Relaxed structures: MnCo

A uniaxial stress strained MnCo along [0001]. Positive strain is tensile. The atoms and the rest of the lattice relaxed, so that the only stress is the imposed one.

MnCo (P-6m2), -3% uniaxial strain along [0001], relaxed in r2SCAN (VASP):
{"group": "P-6m2", "cell": {"a": 2.46, "c": 3.798}, "sites": [["Co", "1d", "1/3", "2/3", 0.5], ["Mn", "1a", 0, 0, 0]]}

MnCo (P-6m2), -3% uniaxial strain along [0001], relaxed in PBEsol (VASP):
{"group": "P-6m2", "cell": {"a": 2.454, "c": 3.78}, "sites": [["Co", "1d", "1/3", "2/3", 0.5], ["Mn", "1a", 0, 0, 0]]}

MnCo (P-6m2), -3% uniaxial strain along [0001], relaxed in LDA (Quantum ESPRESSO):
{"group": "P-6m2", "cell": {"a": 2.434, "c": 3.746}, "sites": [["Co", "1d", "1/3", "2/3", 0.5], ["Mn", "1a", 0, 0, 0]]}

MnCo (P-6m2), -1.5% uniaxial strain along [0001], relaxed in r2SCAN (VASP):
{"group": "P-6m2", "cell": {"a": 2.45, "c": 3.856}, "sites": [["Co", "1d", "1/3", "2/3", 0.5], ["Mn", "1a", 0, 0, 0]]}

MnCo (P-6m2), -1.5% uniaxial strain along [0001], relaxed in PBEsol (VASP):
{"group": "P-6m2", "cell": {"a": 2.444, "c": 3.839}, "sites": [["Co", "1d", "1/3", "2/3", 0.5], ["Mn", "1a", 0, 0, 0]]}

MnCo (P-6m2), -1.5% uniaxial strain along [0001], relaxed in LDA (Quantum ESPRESSO):
{"group": "P-6m2", "cell": {"a": 2.424, "c": 3.804}, "sites": [["Co", "1d", "1/3", "2/3", 0.5], ["Mn", "1a", 0, 0, 0]]}

MnCo (P-6m2), +1.5% uniaxial strain along [0001], relaxed in r2SCAN (VASP):
{"group": "P-6m2", "cell": {"a": 2.433, "c": 3.974}, "sites": [["Co", "1d", "1/3", "2/3", 0.5], ["Mn", "1a", 0, 0, 0]]}

MnCo (P-6m2), +1.5% uniaxial strain along [0001], relaxed in PBEsol (VASP):
{"group": "P-6m2", "cell": {"a": 2.427, "c": 3.956}, "sites": [["Co", "1d", "1/3", "2/3", 0.5], ["Mn", "1a", 0, 0, 0]]}

MnCo (P-6m2), +1.5% uniaxial strain along [0001], relaxed in LDA (Quantum ESPRESSO):
{"group": "P-6m2", "cell": {"a": 2.406, "c": 3.92}, "sites": [["Co", "1d", "1/3", "2/3", 0.5], ["Mn", "1a", 0, 0, 0]]}

MnCo (P-6m2), +3% uniaxial strain along [0001], relaxed in r2SCAN (VASP):
{"group": "P-6m2", "cell": {"a": 2.426, "c": 4.032}, "sites": [["Co", "1d", "1/3", "2/3", 0.5], ["Mn", "1a", 0, 0, 0]]}

MnCo (P-6m2), +3% uniaxial strain along [0001], relaxed in PBEsol (VASP):
{"group": "P-6m2", "cell": {"a": 2.42, "c": 4.014}, "sites": [["Co", "1d", "1/3", "2/3", 0.5], ["Mn", "1a", 0, 0, 0]]}

MnCo (P-6m2), +3% uniaxial strain along [0001], relaxed in LDA (Quantum ESPRESSO):
{"group": "P-6m2", "cell": {"a": 2.4, "c": 3.978}, "sites": [["Co", "1d", "1/3", "2/3", 0.5], ["Mn", "1a", 0, 0, 0]]}

MnCo (P-6m2), +3% uniaxial strain along [0001], other dimensions held, relaxed in r2SCAN (VASP):
{"group": "P-6m2", "cell": {"a": 2.441, "c": 4.032}, "sites": [["Co", "1d", "1/3", "2/3", 0.5], ["Mn", "1a", 0, 0, 0]]}

MnCo (P-6m2), +3% uniaxial strain along [0001], other dimensions held, relaxed in PBEsol (VASP):
{"group": "P-6m2", "cell": {"a": 2.435, "c": 4.014}, "sites": [["Co", "1d", "1/3", "2/3", 0.5], ["Mn", "1a", 0, 0, 0]]}

MnCo (P-6m2), +3% uniaxial strain along [0001], other dimensions held, relaxed in LDA (Quantum ESPRESSO):
{"group": "P-6m2", "cell": {"a": 2.414, "c": 3.978}, "sites": [["Co", "1d", "1/3", "2/3", 0.5], ["Mn", "1a", 0, 0, 0]]}
